Tetragonal VWO4 from first principles

VWO4 was derived from VO2 (P42/mnm) by replacing 50% of the V by W in an ordered pattern.

Structure relaxed by r2SCAN in the program VASP. Relaxed separately: PBEsol (VASP).

Computing times, on virtual CPUs of a shared Intel Xeon server
Method | k-points | One run
r2SCAN (VASP) | 7×7×7 | not given
r2SCAN (GPAW) | 7×7×7 | 5 min on 8 CPUs
PBEsol (VASP) | 7×7×7 | not given
r2SCAN-L (VASP) | 7×7×7 | not given
r2SCAN+rVV10 (VASP) | 7×7×7 | not given
PBEsol+DMFT (w2dynamics) | 8×8×8 | not given
One run is the wall time to compute the 12-atom cell from scratch, at fixed geometry with those k-points, plus any analysis of its bands, orbitals and charges, which differs between methods. DMFT's k-points and times are for primitive cells, which can have fewer atoms, and one run covers its bands and all the iterations of its loop.

The density of states is a broadened average over interpolated bands, and can be 20% or more from the value at the Fermi level itself.

data_VWO4
_symmetry_space_group_name_H-M 'I41md'
_symmetry_Int_Tables_number 109
_cell_length_a 6.691
_cell_length_b 6.691
_cell_length_c 5.609
_cell_angle_alpha 90
_cell_angle_beta 90
_cell_angle_gamma 90
loop_
_atom_site_label
_atom_site_fract_x
_atom_site_fract_y
_atom_site_fract_z
O1 0.2959 0 0.7438
O2 0.2798 0 0.2483
W1 0 0 0.7322
V1 0 0 0.2835

Method | Formation energy (eV/atom) | Volume per atom (Å³) | Density of states within 0.4 eV of E_F (states/eV per atom)
r2SCAN | −2.383 | 10.46 | 0.36
PBEsol | −2.270 | 10.36 | 0.40

It has no band gap in r2SCAN, and the states at the Fermi level are mainly V d and W d. The machine-learned potential PET-OMat-S has no result, as it relaxes the crystal to another structure. Dynamical mean-field theory (PBEsol+DMFT in w2dynamics; U = 5.8 eV and J = 0.64 eV on V d; a static U of 8 eV on O p) describes the paramagnet at 600 K. Such results depend on U and J, and some true Mott insulators stay metals. The paramagnet is a Fermi liquid. It has a mass enhancement of 1.4 and no large unscreened d moment.